KLi3I4 (Pm-3m)

This crystal was derived from KI (Fm-3m) by replacing 75% of the K by Li in an ordered pattern.

PBEsol: plane-wave DFT (VASP), gave the structure
HSE06@PBE: hybrid DFT (GPAW), at the PBEsol geometry
PET-OMAD-S: machine-learned potential, relaxed for itself

Computing times, on virtual CPUs of a shared server
Method | k-points | One run
PBEsol (VASP) | 4×4×4 | not given
rSCAN (GPAW) | 4×4×4 | 91 s on 2 CPUs
HSE06@PBE (GPAW) | 2×2×2 | 49 s on 2 CPUs
PET-OMAD-S | n/a | under 1 s on 1 CPU
One run is the wall time to compute the 8-atom cell from scratch, at fixed geometry with those k-points, plus any analysis of its bands, orbitals and charges, which differs between methods.

A machine-learned potential finds that this structure, once disturbed, distorts and gains at least 82 meV per atom. Spin-orbit coupling is left out of the properties listed below, though the crystal holds I. The formation energy's elemental references include the I2 molecule.

data_KLi3I4
_symmetry_space_group_name_H-M 'Pm-3m'
_symmetry_Int_Tables_number 221
_cell_length_a 6.303
_cell_length_b 6.303
_cell_length_c 6.303
_cell_angle_alpha 90
_cell_angle_beta 90
_cell_angle_gamma 90
loop_
_atom_site_label
_atom_site_fract_x
_atom_site_fract_y
_atom_site_fract_z
Li1 0 0 0.5
K1 0.5 0.5 0.5
I1 0 0.5 0.5
I2 0 0 0

K has 6 I at 3.15 Å; Li has 6 I at 3.15 Å.

Property | Method and value
Band gap (eV) | PBEsol gives 3.61, HSE06@PBE gives 4.61
Formation energy (eV/atom) | PBEsol gives −1.338, PET-OMAD-S gives −1.306
Volume per atom (Å³) | PBEsol gives 31.31, PET-OMAD-S gives 31.32
Bulk modulus (GPa) | PBEsol gives 18, PET-OMAD-S gives 18
Harmonic-mean electron mass (m_e) | PBEsol gives 0.305
Harmonic-mean hole mass (m_e) | PBEsol gives 0.72

In PBEsol the gap is direct in this ordered cell; the valence edge is mainly I p; the conduction edge is mainly I s and Li s.

At 0 K, PBEsol finds it unstable, with imaginary vibration at the zone centre (down to 33i cm⁻¹).